Cubic Cs2KGaCl6 from first principles

This crystal was built from Cs3TlCl6 (Fm-3m) by replacing Tl by Ga, then replacing 33.3% of the Cs by K in an ordered pattern.

Method
The geometry is from PBEsol (GPAW, 500 eV cutoff) under symmetry constraints. Single-point runs followed with the hybrid HSE06 (VASP) and LAK (VASP). Values from the machine-learned potential PET-OMat-S follow a separate relaxation.

Computing times, on virtual CPUs of a shared server
Method | k-points | One run
PBEsol (GPAW) | 4×4×4 | 92 s on 2 CPUs
LAK (VASP) | 4×4×4 | not given
HSE06 (VASP) | 2×2×2 | not given
PET-OMat-S | n/a | under 1 s on 1 CPU
One run is the wall time to compute the 10-atom cell from scratch, at fixed geometry with those k-points, plus any analysis of its bands, orbitals and charges, which differs between methods.

A machine-learned potential finds that this structure, once disturbed, distorts and gains at least 47 meV per atom.

Structure
The crystal is cubic (F-43m). Its primitive cell in POSCAR format:
Cs2KGaCl6
1.0
0 5.5098 5.5098
5.5098 0 5.5098
5.5098 5.5098 0
Cl K Cs Ga
6 1 2 1
Direct
0.7852 0.2148 0.2148
0.2148 0.2148 0.7852
0.2148 0.7852 0.7852
0.2148 0.7852 0.2148
0.7852 0.2148 0.7852
0.7852 0.7852 0.2148
0.75 0.75 0.75
0.25 0.25 0.25
0.5 0.5 0.5
0 0 0

Ga has 6 Cl at 2.37 Å.

Stability
At 0 K, PBEsol finds it unstable, with imaginary vibration at the zone centre (down to 56i cm⁻¹).

Properties
Property | Method and value
Band gap (eV) | PBEsol gives 3.70, HSE06 gives 5.27, LAK gives 4.66
Formation energy (eV/atom) | PBEsol gives −1.662, PET-OMat-S gives −1.755
Volume per atom (Å³) | PBEsol gives 33.45, PET-OMat-S gives 35.77

In PBEsol the gap is direct; the valence edge is mainly Cl p; the conduction edge is mainly Ga s and Cl p.